Computed properties of Ba2Sr3Pt (Immm)

Ba2Sr3Pt was built from Ba2Sr3Pd (Immm) by replacing Pd by Pt.

Method
The geometry is from r2SCAN (VASP, 520 eV cutoff) under symmetry constraints. Single-point runs followed with all-electron LDA (VWN) (FLEUR). Values from PBEsol (VASP) and the machine-learned potential MACE-MPA-0 follow a separate relaxation.

Computing times, on virtual CPUs of a shared Intel Xeon server
Method | k-points | One run
r2SCAN (VASP) | 8×8×8 | not given
PBEsol (VASP) | 8×8×8 | not given
LDA (VWN) (FLEUR) | 8×8×8 | 16 min on 8 CPUs
MS-PBEl (VASP) | 8×8×8 | not given
MACE-MPA-0 | n/a | under 1 s on 1 CPU
One run is the wall time to compute the 6-atom cell from scratch, at fixed geometry with those k-points, plus any analysis of its bands, orbitals and charges, which differs between methods.

The density of states is a broadened average over interpolated bands, and can be 20% or more from the value at the Fermi level itself. The k-mesh alone can make changes of about 3% in the density of states, so its trend here is hardly resolved.

Structure
The crystal is orthorhombic (Immm). Its primitive cell in extended XYZ format, in Å:
6
Lattice="-4.4805 0 0 0 6.001 0 2.2403 -3.0005 -11.3266" pbc="T T T"
Sr 0 0 0
Sr -2.24 3.001 -2.02
Sr 0 0 -9.307
Pt 0 3.001 0
Ba -2.24 3.001 -6.89
Ba 0 0 -4.437

Properties
Method | Formation energy (eV/atom) | Volume per atom (Å³) | Bulk modulus (GPa) | Density of states within 0.4 eV of E_F (states/eV per atom)
r2SCAN | −0.361 | 50.76 | n/a | 0.94
PBEsol | −0.301 | 47.25 | n/a | 1.01
MACE-MPA-0 | −0.346 | 49.78 | 15 | n/a
LDA (VWN) | n/a | n/a | n/a | 1.02

It has no band gap in r2SCAN.

Stability
At 0 K, MACE-MPA-0 finds no imaginary vibration in a supercell of 48 atoms.